Crystal record: BaRh3Cu2 (P6/mmm)

BaRh3Cu2 was modelled from BaPt3Cu2 (P6/mmm) by replacing Pt by Rh.

Method
r2SCAN: meta-GGA DFT (our DFT code), gave the structure
HSE06: hybrid DFT (our DFT code), relaxed for itself
PBEsol: plane-wave DFT (our DFT code), relaxed for itself
PBEsol+SOC: plane-wave DFT (VASP), at the r2SCAN geometry

Computing times, on virtual CPUs of a shared AMD EPYC server
Method | k-points | One run
r2SCAN (our DFT code) | 8×8×9 | 46 s on 1 CPU
PBEsol (our DFT code) | 8×8×9 | 31 s on 1 CPU
PBEsol+SOC (VASP) | 8×8×9 | not given
TM (VASP) | 8×8×9 | not given
r2SCAN (our DFT code, second run) | 8×8×9 | 28 s on 1 CPU
HSE06 (our DFT code) | 7×7×7 | 44 s on 6 CPUs
HSEsol (our DFT code) | 7×7×7 | 53 s on 4 CPUs
One run is the wall time to compute the 6-atom cell from scratch, at fixed geometry with those k-points, plus any analysis of its bands, orbitals and charges, which differs between methods.

HSE06 tends to make a metal's bands too wide and its moments too large, so a GGA is often nearer to measurement. The density of states is a broadened average over interpolated bands, and can be 20% or more from the value at the Fermi level itself.

Properties
Property | r2SCAN | HSE06 | PBEsol | PBEsol+SOC
Formation energy (eV/atom) | −0.039 | −0.043 | 0.015 | n/a
Volume per atom (Å³) | 17.27 | 17.33 | 16.83 | n/a
Bulk modulus (GPa) | 130 | 121 | 138 | n/a
Density of states at E_F (states/eV per atom) | 1.08 | 0.68 | 1.25 | 1.28
Shear modulus (GPa) | 52 | 46 | 55 | n/a
Debye temperature from elasticity (K) | 307 | 288 | 315 | n/a
Highest phonon at Γ (cm⁻¹) | n/a | 250 | 276 | n/a

It has no band gap in r2SCAN, and the states at the Fermi level are mainly Rh d. It has none in HSE06 or HSEsol either.

Stability
At 0 K, PBEsol finds no imaginary vibration at the zone centre.

Structure
{"space_group": "P6/mmm (No. 191)", "abc_angstrom": [5.447, 5.447, 4.033], "angles": [90, 90, 120], "sites": [["Cu", "2c", 0.3333, 0.6667, 0], ["Ba", "1a", 0, 0, 0], ["Rh", "3g", 0, 0.5, 0.5]]}